Computed properties of CrAg5P (P4/mmm)

This crystal was modelled from CrPd5P (P4/mmm) by replacing Pd by Ag.

Method
Structure relaxed by PBEsol in the program VASP. Relaxed separately: the machine-learned potential MACE-MPA-0.

Computing times, on virtual CPUs of a shared AMD EPYC server
Method | k-points | One run
PBEsol (VASP) | 10×10×6 | not given
OFR2 (VASP) | 10×10×6 | not given
r2SCAN (GPAW) | 10×10×6 | 8 min on 8 CPUs
MACE-MPA-0 | n/a | under 1 s on 1 CPU
PBEsol+DMFT (w2dynamics) | 10×10×6 | not given
One run is the wall time to compute the 7-atom cell from scratch, at fixed geometry with those k-points, plus any analysis of its bands, orbitals and charges, which differs between methods. DMFT's k-points and times are for primitive cells, which can have fewer atoms, and one run covers its bands and all the iterations of its loop.

In a related crystal, the magnetocrystalline anisotropy (positive for an easy axis) still moved with levels on about a quarter more k-points along each axis than its usual fine mesh. The formation energy's elemental references include orthorhombic P. The anisotropy is the energy with the spins across an axis, as a mean over such directions, less that with them along it. Here that axis is the crystal's main axis of symmetry. It is the spin-orbit part alone, with no dipolar or shape energy, for a perfectly ordered crystal at 0 K, from the magnetic force theorem on a finer k-mesh than the one listed (in the first method, 15×15×10). In tests on 17 metals, PBEsol gave the measured sign for 16, but came within a factor of two for only 10. Bulk CrAg5P was computed with parallel spins. At its relaxed geometry under PBEsol, one antiparallel start ends about 50 meV per magnetic atom lower, so the moment, gap and stability given are not the ground state's.

Structure
The crystal is tetragonal (P4/mmm). Its primitive cell in POSCAR format:
CrAg5P
1.0
4.1898 0 0
0 4.1898 0
0 0 6.8324
P Cr Ag
1 1 5
Direct
0.5 0.5 0.5
0 0 0
0.5 0.5 0
0 0.5 0.2828
0 0.5 0.7172
0.5 0 0.2828
0.5 0 0.7172

Properties
Formation energy (eV/atom): PBEsol gives 0.293, MACE-MPA-0 gives 0.269
Spin moment per atom (μB): PBEsol gives 0.64
Volume per atom (Å³): PBEsol gives 17.13, MACE-MPA-0 gives 18.36
Magnetocrystalline anisotropy (positive for an easy axis), in meV/atom: PBEsol gives −0.010

It has no band gap in PBEsol, and the states at the Fermi level are mainly Cr d and Ag d. Dynamical mean-field theory (PBEsol+DMFT in w2dynamics; U = 4.5 eV and J = 0.7 eV on Cr d; a static U of 2 eV on P p) describes the paramagnet at 600 K. Such results depend on U and J, and some true Mott insulators stay metals. The paramagnet is a metal whose carriers scatter off the localised d electrons of Cr, so no mass enhancement is given. It has unscreened d moments of up to 4.7 μB.

Stability
At 0 K, MACE-MPA-0 finds no imaginary vibration in a supercell of 28 atoms. In PBEsol it is unstable against its elements.